Monoclinic CuSn2CdO4 from first principles

CuSn2CdO4 was modelled from MgSn2ZnO4 (Pm; itself made from SnO by substitution) by replacing Zn by Cd, then replacing Mg by Cu.

VASP relaxed the cell in LDA, with PBE PAW potentials (O, Cu, Cd, Sn_d), a 520 eV cutoff, Gaussian smearing of 0.1 eV. A copy was also relaxed with the machine-learned potential MACE-MPA-0.

Computing times, on virtual CPUs of a shared server
Method | k-points | One run
LDA (VASP) | 8×10×5 | 4.6 min on 2 CPUs
revTPSS (VASP) | 8×10×5 | 6.6 min on 6 CPUs
MACE-MPA-0 | n/a | under 1 s on 1 CPU
One run is the wall time to compute the 8-atom cell from scratch, at fixed geometry with those k-points, plus any analysis of its bands, orbitals and charges, which differs between methods.

A machine-learned potential finds that this structure, once disturbed, distorts and gains at least 81 meV per atom. The density of states is a broadened average over interpolated bands, and can be 20% or more from the value at the Fermi level itself.

data_CuSn2CdO4
_symmetry_space_group_name_H-M 'Pm'
_symmetry_Int_Tables_number 6
_cell_length_a 4.918
_cell_length_b 3.826
_cell_length_c 7.237
_cell_angle_alpha 90
_cell_angle_beta 108.42
_cell_angle_gamma 90
loop_
_atom_site_label
_atom_site_fract_x
_atom_site_fract_y
_atom_site_fract_z
O1 0.2993 0.5 0.239
O2 0.9829 0 0.9861
O3 0.741 0.5 0.7462
O4 0.5618 0 0.5026
Cu1 0.0526 0.5 0.9793
Cd1 0.1039 0 0.3092
Sn1 0.5505 0 0.7986
Sn2 0.708 0.5 0.4391

Property | LDA | MACE-MPA-0
Formation energy (eV/atom) | −1.187 | −1.093
Volume per atom (Å³) | 16.15 | 17.81
Density of states at E_F (states/eV per atom) | 0.14 | n/a

It has no band gap in LDA, and the states at the Fermi level are mainly Cu d and O p.

At 0 K, MACE-MPA-0 finds it unstable against strain.